Relaxed structures: BaLaPd2P2

Films of BaLaPd2P2 with (11-20) faces were cut to different thicknesses. Each has the bulk's composition, and bare surfaces. Indices refer to the conventional cell of the ordered crystal (P-3m1). The in-plane lattice was held at the bulk's, and all atoms relaxed.

The (11-20) surface of BaLaPd2P2 (P-3m1), 4.2 Å film, relaxed in r2SCAN:
12
Lattice="8.7519 0 0 0 7.3533 0 0 0 15.0974" pbc="T T F"
Ba 0 3.677 6.312
Pd 2.047 0.927 6.581
Pd 6.705 6.427 6.581
P 6.305 1.379 6.702
La 4.376 3.677 6.678
P 2.447 5.974 6.702
La 4.376 0 8.419
P 2.447 2.298 8.395
P 6.305 5.056 8.395
Pd 6.705 2.75 8.516
Pd 2.047 4.603 8.516
Ba 0 0 8.786

The (11-20) surface of BaLaPd2P2 (P-3m1), 4.2 Å film, relaxed in PBEsol:
12
Lattice="8.6514 0 0 0 7.2628 0 0 0 15.0974" pbc="T T F"
Ba 0 3.631 6.39
Pd 2.158 0.985 6.619
P 6.247 1.331 6.598
P 2.404 5.932 6.598
Pd 6.493 6.278 6.619
La 4.326 3.631 6.678
La 4.326 0 8.419
P 2.404 2.301 8.499
Pd 6.493 2.647 8.478
Pd 2.158 4.616 8.478
P 6.247 4.962 8.499
Ba 0 0 8.707

The (11-20) surface of BaLaPd2P2 (P-3m1), 6.3 Å film, relaxed in r2SCAN:
18
Lattice="8.7519 0 0 0 7.3533 0 0 0 17.1948" pbc="T T F"
Ba 0 3.677 6.311
P 6.264 1.361 6.479
P 2.488 5.992 6.479
La 4.376 3.677 6.609
Pd 2.289 1.056 6.775
Pd 6.463 6.297 6.775
Ba 0 0 8.597
La 4.376 0 8.597
Pd 6.531 2.418 8.597
P 2.353 2.564 8.597
P 6.399 4.79 8.597
Pd 2.221 4.935 8.597
Pd 2.289 1.056 10.419
Pd 6.463 6.297 10.419
La 4.376 3.677 10.586
P 6.264 1.361 10.716
P 2.488 5.992 10.716
Ba 0 3.677 10.884

The (11-20) surface of BaLaPd2P2 (P-3m1), 6.3 Å film, relaxed in PBEsol:
18
Lattice="8.6514 0 0 0 7.2628 0 0 0 17.1948" pbc="T T F"
Ba 0 3.631 6.349
P 6.181 1.323 6.496
P 2.47 5.94 6.496
La 4.326 3.631 6.628
Pd 2.261 1.053 6.788
Pd 6.39 6.209 6.788
Ba 0 0 8.597
La 4.326 0 8.597
Pd 6.461 2.367 8.597
P 2.331 2.547 8.597
P 6.32 4.716 8.597
Pd 2.191 4.896 8.597
Pd 2.261 1.053 10.407
Pd 6.39 6.209 10.407
La 4.326 3.631 10.566
P 6.181 1.323 10.699
P 2.47 5.94 10.699
Ba 0 3.631 10.846

The (11-20) surface of BaLaPd2P2 (P-3m1), 8.4 Å film, relaxed in r2SCAN:
24
Lattice="8.7519 0 0 0 7.3533 0 0 0 19.2922" pbc="T T F"
Ba 0 3.677 6.314
P 6.291 1.366 6.506
P 2.461 5.987 6.506
La 4.376 3.677 6.626
Pd 2.328 1.071 6.666
Pd 6.424 6.282 6.666
Ba 0 0 8.466
La 4.376 0 8.523
P 2.365 2.492 8.558
P 6.387 4.861 8.558
Pd 6.489 2.437 8.663
Pd 2.263 4.916 8.663
Pd 2.263 1.24 10.63
Pd 6.489 6.114 10.63
P 6.387 1.184 10.734
P 2.365 6.169 10.734
Ba 0 3.677 10.826
La 4.376 3.677 10.769
Pd 6.424 2.606 12.626
Pd 2.328 4.748 12.626
La 4.376 0 12.666
P 2.461 2.31 12.786
P 6.291 5.043 12.786
Ba 0 0 12.978

The (11-20) surface of BaLaPd2P2 (P-3m1), 8.4 Å film, relaxed in PBEsol:
24
Lattice="8.6514 0 0 0 7.2628 0 0 0 19.2922" pbc="T T F"
Ba 0 3.631 6.37
P 6.2 1.328 6.53
P 2.451 5.935 6.53
Pd 2.307 1.064 6.699
La 4.326 3.631 6.658
Pd 6.345 6.199 6.699
Ba 0 0 8.48
La 4.326 0 8.56
P 2.344 2.468 8.583
P 6.308 4.795 8.583
Pd 6.425 2.403 8.657
Pd 2.227 4.859 8.657
Pd 2.227 1.228 10.635
Pd 6.425 6.035 10.635
P 6.308 1.163 10.709
La 4.326 3.631 10.733
P 2.344 6.099 10.709
Ba 0 3.631 10.812
La 4.326 0 12.634
Pd 6.345 2.567 12.593
Pd 2.307 4.696 12.593
P 2.451 2.303 12.762
P 6.2 4.959 12.762
Ba 0 0 12.922

The (11-20) surface of BaLaPd2P2 (P-3m1), 10.5 Å film, relaxed in r2SCAN:
30
Lattice="8.7519 0 0 0 7.3533 0 0 0 21.3896" pbc="T T F"
Ba 0 3.677 6.276
P 6.3 1.349 6.467
P 2.452 6.004 6.467
La 4.376 3.677 6.615
Pd 2.327 1.071 6.67
Pd 6.425 6.283 6.67
Ba 0 0 8.484
La 4.376 0 8.537
P 2.38 2.473 8.582
Pd 6.481 2.452 8.584
Pd 2.271 4.901 8.584
P 6.371 4.881 8.582
Pd 2.311 1.224 10.695
P 6.362 1.26 10.695
Ba 0 3.677 10.695
La 4.376 3.677 10.695
P 2.39 6.094 10.695
Pd 6.441 6.13 10.695
P 2.38 2.473 12.808
Pd 6.481 2.452 12.806
Pd 2.271 4.901 12.806
P 6.371 4.881 12.808
Ba 0 0 12.905
La 4.376 0 12.852
Pd 2.327 1.071 14.72
Pd 6.425 6.283 14.72
La 4.376 3.677 14.775
P 6.3 1.349 14.923
P 2.452 6.004 14.923
Ba 0 3.677 15.114

The (11-20) surface of BaLaPd2P2 (P-3m1), 10.5 Å film, relaxed in PBEsol:
30
Lattice="8.6514 0 0 0 7.2628 0 0 0 21.3896" pbc="T T F"
Ba 0 3.631 6.339
P 6.216 1.317 6.506
P 2.435 5.946 6.506
Pd 2.304 1.064 6.711
La 4.326 3.631 6.659
Pd 6.347 6.199 6.711
Ba 0 0 8.512
La 4.326 0 8.583
P 2.361 2.448 8.611
Pd 6.416 2.417 8.601
Pd 2.236 4.846 8.601
P 6.29 4.815 8.611
Pd 2.271 1.209 10.695
P 6.279 1.238 10.695
Ba 0 3.631 10.695
La 4.326 3.631 10.695
P 2.372 6.025 10.695
Pd 6.38 6.053 10.695
La 4.326 0 12.807
P 2.361 2.448 12.778
Pd 6.416 2.417 12.789
Pd 2.236 4.846 12.789
P 6.29 4.815 12.778
Ba 0 0 12.877
Pd 2.304 1.064 14.679
La 4.326 3.631 14.731
Pd 6.347 6.199 14.679
P 6.216 1.317 14.884
P 2.435 5.946 14.884
Ba 0 3.631 15.05
